Relaxed structures: YSc2InN4

One point defect at a time was put into YSc2InN4: Sc vacancy (site 1 of 2); Y vacancy. The perfect cell has 32 atoms. Its lattice was held, and the atoms relaxed.

A neutral Sc vacancy (site 1 of 2) in YSc2InN4 (R3m), 32-atom cell, spin-polarized, relaxed in PBEsol (VASP):
{"group": "R3m", "cell": {"a": 6.564, "c": 31.64}, "sites": [["In", "3a", 0, 0, 0.5024], ["In", "9b", 0.1674, 0.3349, 0.8356], ["N", "3a", 0, 0, 0.1256], ["N", "3a", 0, 0, 0.3704], ["N", "3a", 0, 0, 0.6249], ["N", "3a", 0, 0, 0.8796], ["N", "9b", 0.0049, 0.5025, 0.1273], ["N", "9b", 0.024, 0.512, 0.3735], ["N", "9b", 0.1683, 0.3366, 0.2114], ["N", "9b", 0.1767, 0.3534, 0.9545], ["Sc", "3a", 0, 0, 0.2497], ["Sc", "9b", 0.1678, 0.3356, 0.3308], ["Sc", "9b", 0.1713, 0.3426, 0.5862], ["Y", "3a", 0, 0, 0.752], ["Y", "9b", 0.0045, 0.5022, 0.7467]]}
